Relaxed structures: GeO2

Films of GeO2 with (001) faces were cut to different thicknesses. Each has the bulk's composition, and bare surfaces. The in-plane lattice was held at the bulk's, and all atoms relaxed.

The (001) surface of GeO2 (P42/mnm), 4.4 Å film, relaxed in PBE (VASP):
9
Lattice="4.4862 0 0 0 4.4862 0 0 0 15.9079" pbc="T T F"
O 1.236 1.007 6.312
O 3.25 3.479 6.312
Ge 0 2.243 6.597
Ge 2.243 0 7.954
O 3.547 1.304 7.954
O 0.94 3.183 7.954
Ge 0 2.243 9.311
O 1.236 1.007 9.596
O 3.25 3.479 9.596

The (001) surface of GeO2 (P42/mnm), 5.8 Å film, relaxed in PBE (VASP):
12
Lattice="4.4862 0 0 0 4.4862 0 0 0 17.3618" pbc="T T F"
O 1.122 1.122 5.488
O 3.365 3.365 5.488
Ge 2.243 0 6.379
Ge 0 2.243 6.379
O 3.365 1.122 7.27
O 1.122 3.365 7.27
O 1.122 1.122 10.092
O 3.365 3.365 10.092
Ge 2.243 0 10.983
Ge 0 2.243 10.983
O 3.365 1.122 11.874
O 1.122 3.365 11.874

The (001) surface of GeO2 (P42/mnm), 7.3 Å film, relaxed in PBE (VASP):
15
Lattice="4.4862 0 0 0 4.4862 0 0 0 18.8157" pbc="T T F"
O 1.254 0.989 6.313
O 3.232 3.497 6.313
Ge 0 2.243 6.661
Ge 2.243 0 7.836
O 3.584 1.34 7.977
O 0.903 3.146 7.977
O 1.369 0.874 9.408
Ge 0 2.243 9.408
O 3.117 3.612 9.408
O 3.584 1.34 10.838
O 0.903 3.146 10.838
Ge 2.243 0 10.98
Ge 0 2.243 12.155
O 1.254 0.989 12.502
O 3.232 3.497 12.502

The (001) surface of GeO2 (P42/mnm), 8.7 Å film, relaxed in PBE (VASP):
18
Lattice="4.4862 0 0 0 4.4862 0 0 0 20.2697" pbc="T T F"
O 1.25 0.993 6.308
O 3.236 3.493 6.308
Ge 0 2.243 6.738
Ge 2.243 0 7.714
O 3.576 1.333 8.01
O 0.91 3.153 8.01
O 1.361 0.882 9.341
O 3.125 3.604 9.341
Ge 0 2.243 9.553
Ge 2.243 0 10.717
O 3.604 1.361 10.929
O 0.882 3.125 10.929
O 1.333 0.91 12.26
O 3.153 3.576 12.26
Ge 0 2.243 12.556
Ge 2.243 0 13.532
O 3.493 1.25 13.962
O 0.993 3.236 13.962
